Relaxed structures: NaCuZrTe3

Films of NaCuZrTe3 with (100) faces were cut to different thicknesses. Each has the bulk's composition, and bare surfaces. The in-plane lattice was held at the bulk's, and all atoms relaxed.

NaCuZrTe3 (Pnma), relaxed in r2SCAN+D3(BJ):
{"group": "Pnma", "cell": {"a": 14.27, "b": 4.084, "c": 10.995}, "sites": [["Cu", "4c", 0.0075, 0.75, 0.0925], ["Na", "4c", 0.225, 0.25, 0.052], ["Te", "4c", 0.1058, 0.25, 0.5625], ["Te", "4c", 0.1084, 0.75, 0.8863], ["Te", "4c", 0.1428, 0.75, 0.2524], ["Zr", "4c", 0.0091, 0.25, 0.3178]]}

The (100) surface of NaCuZrTe3 (Pnma), 7.4 Å film, relaxed in r2SCAN:
12
Lattice="4.1107 0 0 0 11.0753 0 0 0 19.6837" pbc="T T F"
Na 1.028 0.618 7.214
Te 3.083 2.837 7.773
Te 1.028 6.293 8.25
Te 3.083 9.737 8.368
Cu 3.083 1.036 9.687
Zr 1.028 3.713 9.69
Zr 3.083 7.362 9.994
Cu 1.028 10.04 9.997
Te 1.028 1.339 11.315
Te 3.083 4.782 11.434
Te 1.028 8.239 11.911
Na 3.083 10.458 12.47

The (100) surface of NaCuZrTe3 (Pnma), 7.4 Å film, relaxed in PBEsol:
12
Lattice="3.9701 0 0 0 10.8412 0 0 0 19.6837" pbc="T T F"
Na 0.993 0.588 7.158
Te 2.978 2.799 7.738
Te 0.993 6.181 8.177
Te 2.978 9.493 8.386
Cu 2.978 1.017 9.648
Zr 0.993 3.707 9.645
Zr 2.978 7.134 10.039
Cu 0.993 9.824 10.036
Te 0.993 1.348 11.297
Te 2.978 4.66 11.507
Te 0.993 8.042 11.946
Na 2.978 10.253 12.526

The (100) surface of NaCuZrTe3 (Pnma), 7.4 Å film, relaxed in r2SCAN+D3(BJ):
12
Lattice="4.0835 0 0 0 10.9936 0 0 0 19.6837" pbc="T T F"
Na 1.021 0.597 7.204
Te 3.063 2.805 7.762
Te 1.021 6.264 8.217
Te 3.063 9.642 8.378
Zr 1.021 3.732 9.65
Cu 3.063 1.002 9.685
Zr 3.063 7.261 10.034
Cu 1.021 9.992 9.999
Te 1.021 1.352 11.305
Te 3.063 4.73 11.467
Te 1.021 8.189 11.922
Na 3.063 10.396 12.479

The (100) surface of NaCuZrTe3 (Pnma), 14.7 Å film, relaxed in r2SCAN:
24
Lattice="4.1107 0 0 0 11.0753 0 0 0 27.0417" pbc="T T F"
Na 1.028 0.625 7.195
Te 3.083 2.834 7.798
Te 1.028 6.244 8.304
Te 3.083 9.768 8.345
Cu 3.083 1.046 9.726
Zr 1.028 3.607 9.725
Zr 3.083 7.441 9.98
Cu 1.028 10.044 9.991
Te 1.028 1.28 11.36
Te 3.083 4.806 11.424
Te 1.028 8.266 11.89
Na 3.083 10.49 13.083
Na 1.028 4.953 13.958
Te 3.083 2.728 15.152
Te 1.028 10.344 15.618
Te 3.083 6.818 15.682
Zr 1.028 1.903 17.062
Cu 3.083 4.506 17.051
Cu 1.028 6.584 17.316
Zr 3.083 9.145 17.316
Te 3.083 0.706 18.738
Te 1.028 4.23 18.697
Te 1.028 8.372 19.244
Na 3.083 6.162 19.846

The (100) surface of NaCuZrTe3 (Pnma), 14.7 Å film, relaxed in PBEsol:
24
Lattice="3.9701 0 0 0 10.8412 0 0 0 27.0417" pbc="T T F"
Na 0.993 0.59 7.128
Te 2.978 2.783 7.741
Te 0.993 6.131 8.218
Te 2.978 9.509 8.357
Cu 2.978 1.025 9.668
Zr 0.993 3.61 9.665
Zr 2.978 7.208 10.025
Cu 0.993 9.82 10.021
Te 0.993 1.286 11.331
Te 2.978 4.681 11.479
Te 0.993 8.078 11.933
Na 2.978 10.328 13.062
Na 0.993 4.908 13.98
Te 2.978 2.657 15.109
Te 0.993 10.102 15.563
Te 2.978 6.706 15.71
Zr 0.993 1.787 17.016
Cu 2.978 4.399 17.02
Cu 0.993 6.445 17.373
Zr 2.978 9.031 17.377
Te 0.993 4.088 18.685
Te 2.978 0.71 18.823
Te 0.993 8.203 19.301
Na 2.978 6.01 19.914

The (100) surface of NaCuZrTe3 (Pnma), 14.7 Å film, relaxed in r2SCAN+D3(BJ):
24
Lattice="4.0835 0 0 0 10.9936 0 0 0 27.0417" pbc="T T F"
Na 1.021 0.61 7.276
Te 3.063 2.807 7.875
Te 1.021 6.204 8.374
Te 3.063 9.7 8.446
Cu 3.063 1.044 9.825
Zr 1.021 3.586 9.8
Zr 3.063 7.38 10.07
Cu 1.021 9.976 10.104
Te 1.021 1.288 11.463
Te 3.063 4.766 11.504
Te 1.021 8.186 11.988
Na 3.063 10.414 13.074
Na 1.021 4.917 13.968
Te 3.063 2.689 15.054
Te 1.021 10.263 15.538
Te 3.063 6.785 15.578
Cu 3.063 4.479 16.938
Zr 1.021 1.883 16.971
Cu 1.021 6.54 17.216
Zr 3.063 9.083 17.242
Te 1.021 4.203 18.596
Te 3.063 0.708 18.668
Te 1.021 8.304 19.167
Na 3.063 6.107 19.765

The (100) surface of NaCuZrTe3 (Pnma), 22.1 Å film, relaxed in r2SCAN:
36
Lattice="4.1107 0 0 0 11.0753 0 0 0 34.3997" pbc="T T F"
Na 1.028 0.582 7.202
Te 3.083 2.793 7.806
Te 1.028 6.205 8.32
Te 3.083 9.729 8.357
Cu 3.083 1.008 9.738
Zr 1.028 3.56 9.734
Zr 3.083 7.404 9.994
Cu 1.028 10.007 10.002
Te 1.028 1.239 11.373
Te 3.083 4.764 11.43
Te 1.028 8.233 11.905
Na 3.083 10.439 13.155
Na 1.028 4.969 13.929
Te 3.083 2.75 15.183
Te 3.083 6.79 15.653
Te 1.028 10.39 15.671
Zr 1.028 2.012 17.087
Cu 3.083 4.516 17.103
Cu 1.028 6.56 17.297
Zr 3.083 9.064 17.312
Te 3.083 0.686 18.728
Te 1.028 4.285 18.747
Te 1.028 8.326 19.217
Na 3.083 6.106 20.471
Na 1.028 0.636 21.244
Te 3.083 2.842 22.495
Te 1.028 6.311 22.969
Te 3.083 9.837 23.027
Cu 3.083 1.068 24.397
Zr 1.028 3.671 24.406
Zr 3.083 7.515 24.666
Cu 1.028 10.067 24.662
Te 1.028 1.346 26.042
Te 3.083 4.87 26.08
Te 1.028 8.282 26.594
Na 3.083 10.493 27.197

The (100) surface of NaCuZrTe3 (Pnma), 22.1 Å film, relaxed in PBEsol:
36
Lattice="3.9701 0 0 0 10.8412 0 0 0 34.3997" pbc="T T F"
Na 0.993 0.551 7.125
Te 2.978 2.747 7.733
Te 0.993 6.1 8.226
Te 2.978 9.472 8.356
Cu 2.978 0.993 9.665
Zr 0.993 3.569 9.66
Zr 2.978 7.178 10.035
Cu 0.993 9.783 10.019
Te 0.993 1.245 11.33
Te 2.978 4.643 11.47
Te 0.993 8.057 11.943
Na 2.978 10.298 13.14
Na 0.993 4.899 13.95
Te 2.978 2.693 15.111
Te 0.993 10.152 15.633
Te 2.978 6.687 15.666
Zr 0.993 1.912 17.029
Cu 2.978 4.413 17.055
Cu 0.993 6.428 17.344
Zr 2.978 8.929 17.37
Te 0.993 4.154 18.734
Te 2.978 0.689 18.767
Te 0.993 8.148 19.288
Na 2.978 5.942 20.45
Na 0.993 0.544 21.26
Te 2.978 2.784 22.457
Te 0.993 6.198 22.93
Te 2.978 9.596 23.07
Cu 2.978 1.058 24.38
Zr 0.993 3.663 24.364
Zr 2.978 7.272 24.739
Cu 0.993 9.849 24.734
Te 0.993 1.369 26.043
Te 2.978 4.741 26.174
Te 0.993 8.094 26.666
Na 2.978 10.29 27.275

The (100) surface of NaCuZrTe3 (Pnma), 22.1 Å film, relaxed in r2SCAN+D3(BJ):
36
Lattice="4.0835 0 0 0 10.9936 0 0 0 34.3997" pbc="T T F"
Na 1.021 0.559 7.382
Te 3.063 2.756 7.979
Te 1.021 6.159 8.488
Te 3.063 9.654 8.558
Cu 3.063 0.998 9.936
Zr 1.021 3.532 9.904
Zr 3.063 7.337 10.184
Cu 1.021 9.931 10.216
Te 1.021 1.241 11.574
Te 3.063 4.716 11.604
Te 1.021 8.144 12.103
Na 3.063 10.361 13.229
Na 1.021 4.927 14.035
Te 3.063 2.714 15.172
Te 3.063 6.748 15.654
Te 1.021 10.309 15.675
Zr 1.021 1.992 17.078
Cu 3.063 4.479 17.093
Cu 1.021 6.515 17.307
Zr 3.063 9.002 17.321
Te 3.063 0.684 18.724
Te 1.021 4.246 18.746
Te 1.021 8.28 19.228
Na 3.063 6.066 20.365
Na 1.021 0.633 21.171
Te 3.063 2.849 22.297
Te 1.021 6.277 22.796
Te 3.063 9.753 22.825
Cu 3.063 1.062 24.184
Zr 1.021 3.657 24.216
Zr 3.063 7.462 24.496
Cu 1.021 9.995 24.464
Te 1.021 1.34 25.841
Te 3.063 4.835 25.912
Te 1.021 8.237 26.421
Na 3.063 10.435 27.017
